Relaxed structures: Mg2FeCo3

One point defect at a time was put into Mg2FeCo3: Fe vacancy; Co-on-Fe antisite. The perfect cell has 24 atoms. Its lattice was held, and the atoms relaxed.

Mg2FeCo3 (R-3m), spin-polarized, relaxed in r2SCAN:
{"group": "R-3m", "cell": {"a": 4.863, "c": 11.918}, "sites": [["Co", "9d", 0, 0.5, 0.5], ["Fe", "3a", 0, 0, 0], ["Mg", "6c", 0, 0, 0.3767]]}

Mg2FeCo3 (R-3m), spin-polarized, relaxed in r2SCAN+rVV10:
{"group": "R-3m", "cell": {"a": 4.848, "c": 11.885}, "sites": [["Co", "9d", 0, 0.5, 0.5], ["Fe", "3a", 0, 0, 0], ["Mg", "6c", 0, 0, 0.3766]]}

A neutral Fe vacancy in Mg2FeCo3 (R-3m), 24-atom cell, spin-polarized, relaxed in r2SCAN:
{"group": "R-3m", "cell": {"a": 9.726, "c": 11.918}, "sites": [["Co", "18g", 0, 0.2518, 0.5], ["Co", "18h", 0.082, 0.164, 0.1699], ["Fe", "9e", 0, 0.5, 0], ["Mg", "6c", 0, 0, 0.3771], ["Mg", "18h", 0.0032, 0.5016, 0.6231]]}

A neutral Fe vacancy in Mg2FeCo3 (R-3m), 24-atom cell, spin-polarized, relaxed in PBEsol:
{"group": "R-3m", "cell": {"a": 9.611, "c": 11.533}, "sites": [["Co", "18g", 0, 0.2516, 0.5], ["Co", "18h", 0.0814, 0.1628, 0.1684], ["Fe", "9e", 0, 0.5, 0], ["Mg", "6c", 0, 0, 0.3759], ["Mg", "18h", 0.0021, 0.501, 0.6247]]}

A neutral Fe vacancy in Mg2FeCo3 (R-3m), 24-atom cell, spin-polarized, relaxed in r2SCAN+rVV10:
{"group": "R-3m", "cell": {"a": 9.696, "c": 11.885}, "sites": [["Co", "18g", 0, 0.2517, 0.5], ["Co", "18h", 0.082, 0.1639, 0.1695], ["Fe", "9e", 0, 0.5, 0], ["Mg", "6c", 0, 0, 0.377], ["Mg", "18h", 0.0033, 0.5016, 0.6231]]}

A neutral Co-on-Fe antisite in Mg2FeCo3 (R-3m), 24-atom cell, spin-polarized, relaxed in r2SCAN:
{"group": "R-3m", "cell": {"a": 9.726, "c": 11.918}, "sites": [["Co", "3a", 0, 0, 0], ["Co", "18g", 0, 0.2501, 0.5], ["Co", "18h", 0.0836, 0.1672, 0.1664], ["Fe", "9e", 0, 0.5, 0], ["Mg", "6c", 0, 0, 0.3759], ["Mg", "18h", 0.0014, 0.5007, 0.6236]]}

A neutral Co-on-Fe antisite in Mg2FeCo3 (R-3m), 24-atom cell, spin-polarized, relaxed in PBEsol:
{"group": "R-3m", "cell": {"a": 9.611, "c": 11.533}, "sites": [["Co", "3a", 0, 0, 0], ["Co", "18g", 0, 0.2503, 0.5], ["Co", "18h", 0.0835, 0.1669, 0.167], ["Fe", "9e", 0, 0.5, 0], ["Mg", "6c", 0, 0, 0.3748], ["Mg", "18h", 0.0012, 0.5006, 0.6249]]}

A neutral Co-on-Fe antisite in Mg2FeCo3 (R-3m), 24-atom cell, spin-polarized, relaxed in r2SCAN+rVV10:
{"group": "R-3m", "cell": {"a": 9.696, "c": 11.885}, "sites": [["Co", "3a", 0, 0, 0], ["Co", "18g", 0, 0.2501, 0.5], ["Co", "18h", 0.0836, 0.1671, 0.1663], ["Fe", "9e", 0, 0.5, 0], ["Mg", "6c", 0, 0, 0.3758], ["Mg", "18h", 0.0013, 0.5007, 0.6236]]}
